Computed properties of IrAg2CuAl4 (P3m1)

The starting structure is that of IrAl3 (P6_3/mmc), with 1/3 of the Al replaced by Ag and 1/2 of the Ir replaced by Cu in one ordered arrangement.

Method
Structure relaxed by r2SCAN in our DFT code. Relaxed separately: PBEsol (our DFT code) and the machine-learned potential PET-OMat-S.

Computing times, on virtual CPUs of a shared AMD EPYC server
Method | k-points | One run
r2SCAN (our DFT code) | 10×10×5 | 70 s on 1 CPU
r2SCAN (VASP) | 10×10×5 | not given
PBEsol (our DFT code) | 10×10×5 | 41 s on 1 CPU
r2SCAN+SOC (our DFT code) | 10×10×5 | 2.4 min on 1 CPU
r2SCAN-L (VASP) | 10×10×5 | not given
HSE06 (our DFT code) | 10×10×5 | 69 s on 8 CPUs
PET-OMat-S | n/a | under 1 s on 1 CPU
One run is the wall time to compute the 8-atom cell from scratch, at fixed geometry with those k-points, plus any analysis of its bands, orbitals and charges, which differs between methods.

The density of states is a broadened average over interpolated bands, and can be 20% or more from the value at the Fermi level itself.

Structure
data_IrAg2CuAl4
_symmetry_space_group_name_H-M 'P3m1'
_symmetry_Int_Tables_number 156
_cell_length_a 4.221
_cell_length_b 4.221
_cell_length_c 8.139
_cell_angle_alpha 90
_cell_angle_beta 90
_cell_angle_gamma 120
loop_
_atom_site_label
_atom_site_fract_x
_atom_site_fract_y
_atom_site_fract_z
Al1 0 0 0.2436
Al2 0 0 0.7361
Al3 0.6667 0.3333 0.4353
Al4 0.3333 0.6667 0.9165
Cu1 0.3333 0.6667 0.2486
Ag1 0.3333 0.6667 0.5656
Ag2 0.6667 0.3333 0.0967
Ir1 0.6667 0.3333 0.7576

Properties
Formation energy (eV/atom): r2SCAN gives −0.292, PBEsol gives −0.294, PET-OMat-S gives −0.277
Volume per atom (Å³): r2SCAN gives 15.70, PBEsol gives 15.52, PET-OMat-S gives 16.03
Bulk modulus (GPa): PBEsol gives 132, PET-OMat-S gives 115
Density of states at E_F (states/eV per atom): r2SCAN gives 0.22, PBEsol gives 0.23
Shear modulus (GPa): PBEsol gives 40, PET-OMat-S gives 29
Debye temperature from elasticity (K): PBEsol gives 307, PET-OMat-S gives 264
Highest phonon at Γ (cm⁻¹): PBEsol gives 378, PET-OMat-S gives 363

It has no band gap in r2SCAN. It has none in HSE06 either.

Stability
At 0 K, PBEsol finds no imaginary vibration at the zone centre.